Relaxed structures: Sn2Ge2SeTe3

In Sn2Ge2SeTe3, every Ge atom was replaced by Zn, Cd, Hg or Pb. Each began in the structure of Sn2Ge2SeTe3, and the atoms and the lattice relaxed within its symmetry.

Sn2Ge2SeTe3 (R3m), relaxed in rVV10:
{"group": "R3m", "cell": {"a": 4.35, "c": 44.572}, "sites": [["Ge", "3a", 0, 0, 0.0131], ["Ge", "3a", 0, 0, 0.518], ["Se", "3a", 0, 0, 0.6362], ["Sn", "3a", 0, 0, 0.2702], ["Sn", "3a", 0, 0, 0.7654], ["Te", "3a", 0, 0, 0.1377], ["Te", "3a", 0, 0, 0.3798], ["Te", "3a", 0, 0, 0.8845]]}

Sn2Zn2SeTe3 (R3m), relaxed in rVV10:
{"group": "R3m", "cell": {"a": 4.325, "c": 44.861}, "sites": [["Se", "3a", 0, 0, 0.4067], ["Sn", "3a", 0, 0, 0.2769], ["Sn", "3a", 0, 0, 0.7721], ["Te", "3a", 0, 0, 0.1631], ["Te", "3a", 0, 0, 0.6679], ["Te", "3a", 0, 0, 0.9054], ["Zn", "3a", 0, 0, 0.0216], ["Zn", "3a", 0, 0, 0.5173]]}

Sn2Cd2SeTe3 (R3m), relaxed in rVV10:
{"group": "R3m", "cell": {"a": 4.415, "c": 42.761}, "sites": [["Cd", "3a", 0, 0, 0.0091], ["Cd", "3a", 0, 0, 0.5141], ["Se", "3a", 0, 0, 0.6407], ["Sn", "3a", 0, 0, 0.267], ["Sn", "3a", 0, 0, 0.7617], ["Te", "3a", 0, 0, 0.1406], ["Te", "3a", 0, 0, 0.3835], ["Te", "3a", 0, 0, 0.8883]]}

Sn2Hg2SeTe3 (R3m), relaxed in rVV10:
{"group": "R3m", "cell": {"a": 4.413, "c": 42.875}, "sites": [["Hg", "3a", 0, 0, 0.0324], ["Hg", "3a", 0, 0, 0.5274], ["Se", "3a", 0, 0, 0.4042], ["Sn", "3a", 0, 0, 0.2801], ["Sn", "3a", 0, 0, 0.7749], ["Te", "3a", 0, 0, 0.1521], ["Te", "3a", 0, 0, 0.6563], ["Te", "3a", 0, 0, 0.9036]]}

Sn2Pb2SeTe3 (R3m), relaxed in r2SCAN+rVV10:
{"group": "R3m", "cell": {"a": 4.471, "c": 43.818}, "sites": [["Pb", "3a", 0, 0, 0.0334], ["Pb", "3a", 0, 0, 0.5281], ["Se", "3a", 0, 0, 0.4046], ["Sn", "3a", 0, 0, 0.2806], ["Sn", "3a", 0, 0, 0.7751], ["Te", "3a", 0, 0, 0.1495], ["Te", "3a", 0, 0, 0.6548], ["Te", "3a", 0, 0, 0.9049]]}

Sn2Pb2SeTe3 (R3m), relaxed in rVV10:
{"group": "R3m", "cell": {"a": 4.556, "c": 44.643}, "sites": [["Pb", "3a", 0, 0, 0.0332], ["Pb", "3a", 0, 0, 0.5279], ["Se", "3a", 0, 0, 0.4046], ["Sn", "3a", 0, 0, 0.2805], ["Sn", "3a", 0, 0, 0.7751], ["Te", "3a", 0, 0, 0.1499], ["Te", "3a", 0, 0, 0.655], ["Te", "3a", 0, 0, 0.9048]]}

Sn2Cd2SeTe3 (R3m), held on the lattice of Sn2Ge2SeTe3, relaxed in r2SCAN+rVV10:
{"group": "R3m", "cell": {"a": 4.253, "c": 43.574}, "sites": [["Cd", "3a", 0, 0, 0.0085], ["Cd", "3a", 0, 0, 0.5137], ["Se", "3a", 0, 0, 0.6412], ["Sn", "3a", 0, 0, 0.2666], ["Sn", "3a", 0, 0, 0.7615], ["Te", "3a", 0, 0, 0.1407], ["Te", "3a", 0, 0, 0.3841], ["Te", "3a", 0, 0, 0.8887]]}

Sn2Cd2SeTe3 (R3m), held on the lattice of Sn2Ge2SeTe3, relaxed in rVV10:
{"group": "R3m", "cell": {"a": 4.35, "c": 44.617}, "sites": [["Cd", "3a", 0, 0, 0.0337], ["Cd", "3a", 0, 0, 0.5287], ["Se", "3a", 0, 0, 0.4005], ["Sn", "3a", 0, 0, 0.2807], ["Sn", "3a", 0, 0, 0.7757], ["Te", "3a", 0, 0, 0.1532], ["Te", "3a", 0, 0, 0.6577], ["Te", "3a", 0, 0, 0.9008]]}
